Tetragonal Cu3SnO from first principles

This crystal was modelled from Mn3AgN (Pm-3m) by replacing Ag by Sn, then replacing N by O, then replacing Mn by Cu.

Method
We optimised the atoms and lattice with plane-wave PBE in VASP, keeping the symmetry. For comparison we relaxed it with the machine-learned potential PET-OMat-S.

Computing times, on virtual CPUs of a shared server
Method | k-points | One run
PBE (VASP) | 8×8×4 | 2.5 min on 2 CPUs
r2SCAN (VASP) | 8×8×4 | 4.2 min on 4 CPUs
PET-OMat-S | n/a | under 1 s on 1 CPU
One run is the wall time to compute the 10-atom cell from scratch, at fixed geometry with those k-points, plus any analysis of its bands, orbitals and charges, which differs between methods.

The cell's proportions changed by 27% as it relaxed. A machine-learned potential finds that this structure, once disturbed, distorts and gains at least 74 meV per atom.

Structure
{"space_group": "P-4m2 (No. 115)", "abc_angstrom": [3.767, 3.767, 5.315], "angles": [90, 90, 90], "sites": [["O", "1c", 0.5, 0.5, 0.5], ["Cu", "2g", 0, 0.5, 0.3629], ["Cu", "1b", 0.5, 0.5, 0], ["Sn", "1a", 0, 0, 0]]}

Properties
Method | Formation energy (eV/atom) | Volume per atom (Å³)
PBE | −0.066 | 15.08
PET-OMat-S | n/a | 14.94

It has no band gap in PBE.

Stability
At 0 K, PET-OMat-S finds it unstable against strain.